Crystal record: Ba2Mg2Ga (C2/c)

The starting structure is a calculated one from the Alexandria database (agm005829866).

How was it computed?
Our DFT code relaxed the cell in r2SCAN, with our DFT code's soft PAW datasets, plane waves to 500 eV, Gaussian smearing of 0.1 eV. That geometry also served for the hybrid HSE06 (our DFT code). A copy was also relaxed with PBEsol (our DFT code) and the machine-learned potential SevenNet-0.

Computing times, on virtual CPUs of a shared AMD EPYC server
Method | k-points | One run
r2SCAN (our DFT code) | 5×5×4 | 68 s on 1 CPU
r2SCAN (VASP) | 5×5×4 | not given
PBEsol (our DFT code) | 5×5×4 | 49 s on 1 CPU
r2SCAN+D3(BJ) (our DFT code) | 5×5×4 | 70 s on 4 CPUs
HSE06 (our DFT code) | 5×5×4 | 63 s on 6 CPUs
HISS (our DFT code) | 5×5×4 | 56 s on 6 CPUs
SevenNet-0 | n/a | under 1 s on 1 CPU
One run is the wall time to compute the 10-atom cell from scratch, at fixed geometry with those k-points, plus any analysis of its bands, orbitals and charges, which differs between methods.

HSE06 tends to make a metal's bands too wide and its moments too large, so a GGA is often nearer to measurement. The density of states is a broadened average over interpolated bands, and can be 20% or more from the value at the Fermi level itself.

Where are the atoms?
The crystal is monoclinic (C2/c). Its primitive cell in POSCAR format:
Ba2Mg2Ga
1.0
5.9884 -3.8228 -0.0157
5.9884 3.8228 -0.0157
-2.8271 0 7.5104
Mg Ga Ba
4 2 4
Direct
0.7001 0.4498 0.448
0.2999 0.5502 0.552
0.5502 0.2999 0.052
0.4498 0.7001 0.948
0.3048 0.6952 0.25
0.6952 0.3048 0.75
0.0993 0.2415 0.1377
0.9007 0.7585 0.8623
0.7585 0.9007 0.3623
0.2415 0.0993 0.6377

What does the calculation predict?
Property | r2SCAN | HSE06 | PBEsol | SevenNet-0
Formation energy (eV/atom) | −0.216 | n/a | −0.194 | −0.226
Volume per atom (Å³) | 34.35 | n/a | 32.61 | 35.33
Bulk modulus (GPa) | n/a | n/a | 24 | 23
Density of states at E_F (states/eV per atom) | 0.59 | 0.50 | 0.69 | n/a
Shear modulus (GPa) | n/a | n/a | 13 | 9
Debye temperature from elasticity (K) | n/a | n/a | 185 | 157

It has no band gap in r2SCAN. It has none in HSE06 or HISS either.

What is known of its stability?
At 0 K, PBEsol finds no imaginary vibration at the zone centre.